Relaxed structures: Li2BiNbO6

Hydrostatic pressure was applied to Li2BiNbO6. The atoms and the lattice relaxed at each pressure.

Li2BiNbO6 (R-3), at 2 GPa, relaxed in PBE:
{"group": "R-3", "cell": {"a": 5.237, "c": 14.377}, "sites": [["Bi", "3b", 0, 0, 0.5], ["Li", "6c", 0, 0, 0.2835], ["Nb", "3a", 0, 0, 0], ["O", "18f", 0.0039, 0.6376, 0.7436]]}

Li2BiNbO6 (R-3), at 4 GPa, relaxed in PBE:
{"group": "R-3", "cell": {"a": 5.21, "c": 14.309}, "sites": [["Bi", "3b", 0, 0, 0.5], ["Li", "6c", 0, 0, 0.284], ["Nb", "3a", 0, 0, 0], ["O", "18f", 0.0038, 0.3644, 0.7438]]}

Li2BiNbO6 (R-3), at 6 GPa, relaxed in PBE:
{"group": "R-3", "cell": {"a": 5.185, "c": 14.247}, "sites": [["Bi", "3b", 0, 0, 0.5], ["Li", "6c", 0, 0, 0.2848], ["Nb", "3a", 0, 0, 0], ["O", "18f", 0.0037, 0.6412, 0.744]]}

Li2BiNbO6 (R-3), at 8 GPa, relaxed in PBE:
{"group": "R-3", "cell": {"a": 5.16, "c": 14.191}, "sites": [["Bi", "3b", 0, 0, 0.5], ["Li", "6c", 0, 0, 0.2856], ["Nb", "3a", 0, 0, 0], ["O", "18f", 0.0036, 0.3608, 0.7441]]}
